Relaxed structures: Re

Hydrostatic pressure was applied to Re. The atoms and the lattice relaxed at each pressure.

Re (P63/mmc), at 2.5 GPa, relaxed in PBEsol (our DFT code):
{"group": "P6_3/mmc", "cell": {"a": 2.745, "c": 4.433}, "sites": [["Re", "2c", "1/3", "2/3", 0.25]]}

Re (P63/mmc), at 2.5 GPa, relaxed in rev-vdW-DF2 (CP2K):
{"group": "P6_3/mmc", "cell": {"a": 2.759, "c": 4.456}, "sites": [["Re", "2c", "1/3", "2/3", 0.25]]}

Re (P63/mmc), at 5 GPa, relaxed in PBEsol (our DFT code):
{"group": "P6_3/mmc", "cell": {"a": 2.74, "c": 4.424}, "sites": [["Re", "2c", "1/3", "2/3", 0.25]]}

Re (P63/mmc), at 5 GPa, relaxed in rev-vdW-DF2 (CP2K):
{"group": "P6_3/mmc", "cell": {"a": 2.753, "c": 4.446}, "sites": [["Re", "2c", "1/3", "2/3", 0.25]]}

Re (P63/mmc), at 7.5 GPa, relaxed in PBEsol (our DFT code):
{"group": "P6_3/mmc", "cell": {"a": 2.734, "c": 4.415}, "sites": [["Re", "2c", "1/3", "2/3", 0.25]]}

Re (P63/mmc), at 7.5 GPa, relaxed in optB88-vdW (VASP):
{"group": "P6_3/mmc", "cell": {"a": 2.764, "c": 4.455}, "sites": [["Re", "2c", "1/3", "2/3", 0.25]]}

Re (P63/mmc), at 7.5 GPa, relaxed in r2SCAN (our DFT code):
{"group": "P6_3/mmc", "cell": {"a": 2.741, "c": 4.434}, "sites": [["Re", "2c", "1/3", "2/3", 0.25]]}

Re (P63/mmc), at 7.5 GPa, relaxed in rev-vdW-DF2 (CP2K):
{"group": "P6_3/mmc", "cell": {"a": 2.747, "c": 4.437}, "sites": [["Re", "2c", "1/3", "2/3", 0.25]]}

Re (P63/mmc), at 10 GPa, relaxed in PBEsol (our DFT code):
{"group": "P6_3/mmc", "cell": {"a": 2.729, "c": 4.406}, "sites": [["Re", "2c", "1/3", "2/3", 0.25]]}

Re (P63/mmc), at 10 GPa, relaxed in rev-vdW-DF2 (CP2K):
{"group": "P6_3/mmc", "cell": {"a": 2.742, "c": 4.428}, "sites": [["Re", "2c", "1/3", "2/3", 0.25]]}
